Relaxed structures: Fe5CoPd2Ni2

One point defect at a time was put into Fe5CoPd2Ni2: Fe-on-Ni antisite; Ni-on-Pd antisite. The perfect cell has 30 atoms. Its lattice was held, and the atoms relaxed.

Fe5CoPd2Ni2 (P2/m), spin-polarized, relaxed in PBE:
{"group": "P2/m", "cell": {"a": 6.363, "b": 2.646, "c": 7.597, "beta": 103.94}, "sites": [["Co", "1h", 0.5, 0.5, 0.5], ["Fe", "1a", 0, 0, 0], ["Fe", "2m", 0.2031, 0, 0.5843], ["Fe", "2m", 0.3868, 0, 0.2177], ["Ni", "2n", 0.0921, 0.5, 0.3002], ["Pd", "2n", 0.3004, 0.5, 0.8936]]}

A neutral Fe-on-Ni antisite in Fe5CoPd2Ni2 (P2/m), 30-atom cell, spin-polarized, relaxed in PBE:
30
Lattice="-6.3624 0 -0.1059 1.9524 0 -7.3414 0 -7.9375 0" pbc="T T T"
Fe -4.41 -5.292 -7.442
Fe -4.41 0.001 -7.442
Pd -0.164 -6.615 -6.566
Pd -0.17 -3.969 -6.592
Pd -0.17 -1.323 -6.592
Fe -2.388 -7.935 -5.82
Fe -2.388 -5.294 -5.82
Fe -2.381 -2.646 -5.814
Ni -4.43 -6.615 -5.198
Ni -4.419 -3.967 -5.232
Ni -4.419 -1.325 -5.232
Fe -0.18 -5.28 -4.308
Fe -0.159 -2.646 -4.318
Fe -0.18 -0.012 -4.308
Co -2.229 -6.615 -3.729
Co -2.209 -3.965 -3.721
Co -2.209 -1.326 -3.721
Fe -4.23 -5.26 -3.141
Fe -4.273 -2.646 -3.14
Fe -4.23 -0.032 -3.141
Fe 0.037 -6.615 -2.249
Ni 0.001 -3.944 -2.217
Ni 0.001 -1.348 -2.217
Fe -2.009 -7.922 -1.628
Fe -2.009 -5.307 -1.628
Fe -2.033 -2.646 -1.636
Pd -4.219 -6.615 -0.856
Pd -4.24 -3.972 -0.862
Pd -4.24 -1.32 -0.862
Fe -6.36 -2.646 -0.109

A neutral Ni-on-Pd antisite in Fe5CoPd2Ni2 (P2/m), 30-atom cell, spin-polarized, relaxed in PBE:
30
Lattice="-6.3624 0 -0.1059 1.9524 0 -7.3414 0 -7.9375 0" pbc="T T T"
Fe -4.39 -2.646 -7.436
Pd -0.213 -6.615 -6.63
Pd -0.149 -3.972 -6.601
Pd -0.149 -1.32 -6.601
Fe -2.383 -7.913 -5.849
Fe -2.383 -5.316 -5.849
Fe -2.362 -2.646 -5.802
Ni -4.436 -6.615 -5.226
Ni -4.403 -3.98 -5.22
Ni -4.403 -1.312 -5.22
Fe -0.153 -5.291 -4.313
Fe -0.149 -2.646 -4.308
Fe -0.153 0 -4.313
Co -2.193 -6.615 -3.751
Co -2.209 -3.977 -3.726
Co -2.209 -1.315 -3.726
Fe -4.251 -7.899 -3.092
Fe -4.251 -5.33 -3.092
Fe -4.264 -2.646 -3.128
Ni 0.032 -6.615 -2.199
Ni -0.008 -3.978 -2.204
Ni -0.008 -1.313 -2.204
Fe -2.042 -2.646 -1.656
Fe -2.067 -7.894 -1.637
Fe -2.067 -5.335 -1.637
Pd -4.239 -4.005 -0.85
Pd -4.239 -1.286 -0.85
Ni -4.262 -6.615 -0.848
Fe -6.335 -7.891 -0.113
Fe -6.335 -5.339 -0.113
